Relaxed structures: SrCu

The outermost plane of Cu on both faces of a (11-20) film of SrCu was replaced by Li, Ag or Au. The film has 16 atoms in its cell. They relaxed, at the in-plane lattice that an earlier step gave it.

A (11-20) film of SrCu, about 8 Å thick, relaxed in PBEsol:
16
Lattice="8.0127 0 0 -2.2621 7.0184 0 0 0 19.386" pbc="T T F"
Sr 5.048 2.901 6.548
Sr 0.703 4.117 6.548
Cu -0.352 1.144 6.617
Cu 6.103 5.874 6.617
Sr 1.872 0.619 8.619
Cu 7.249 2.344 8.635
Cu -1.498 4.675 8.635
Sr 3.879 6.4 8.619
Cu -0.367 1.166 10.751
Sr 5.01 2.89 10.767
Sr 0.741 4.128 10.767
Cu 6.118 5.853 10.751
Sr 1.834 0.608 12.838
Cu 7.234 2.365 12.769
Cu -1.483 4.653 12.769
Sr 3.917 6.41 12.838

A (11-20) film of SrCu, about 8 Å thick, with Li for the outermost Cu, relaxed in PBEsol:
16
Lattice="8.0127 0 0 -2.2621 7.0184 0 0 0 19.2896" pbc="T T F"
Li 0.014 1.381 6.033
Li 5.737 5.637 6.033
Sr 4.831 2.513 6.588
Sr 0.919 4.505 6.588
Cu -0.717 2.35 8.441
Cu 6.467 4.668 8.441
Sr 1.844 0.615 8.737
Sr 3.906 6.403 8.737
Sr 5.037 2.894 10.552
Sr 0.713 4.125 10.552
Cu 7.598 1.159 10.848
Cu -1.848 5.859 10.848
Sr 2.05 0.996 12.701
Sr 3.7 6.023 12.701
Li 6.868 2.128 13.256
Li -1.117 4.89 13.256

A (11-20) film of SrCu, about 8 Å thick, with Ag for the outermost Cu, relaxed in PBEsol:
16
Lattice="8.0127 0 0 -2.2621 7.0184 0 0 0 19.2896" pbc="T T F"
Ag -0.352 1.28 6.309
Ag 6.103 5.739 6.309
Sr 4.961 2.836 6.512
Sr 0.789 4.182 6.512
Sr 1.858 0.616 8.563
Cu 7.246 2.359 8.602
Cu -1.495 4.659 8.602
Sr 3.893 6.402 8.563
Cu -0.364 1.15 10.688
Sr 5.024 2.893 10.726
Sr 0.727 4.125 10.726
Cu 6.115 5.868 10.688
Sr 1.92 0.673 12.777
Sr 3.83 6.345 12.777
Ag 7.234 2.23 12.981
Ag -1.483 4.789 12.981

A (11-20) film of SrCu, about 8 Å thick, with Au for the outermost Cu, relaxed in PBEsol:
16
Lattice="8.0127 0 0 -2.2621 7.0184 0 0 0 19.2896" pbc="T T F"
Au -0.381 1.289 6.385
Sr 5.017 2.876 6.447
Sr 0.734 4.143 6.447
Au 6.131 5.729 6.385
Sr 1.862 0.62 8.512
Sr 3.889 6.399 8.512
Cu 7.237 2.374 8.639
Cu -1.486 4.645 8.639
Cu -0.355 1.136 10.65
Cu 6.106 5.883 10.65
Sr 5.02 2.89 10.777
Sr 0.731 4.129 10.777
Sr 1.865 0.633 12.843
Sr 3.886 6.385 12.843
Au 7.262 2.22 12.905
Au -1.512 4.799 12.905
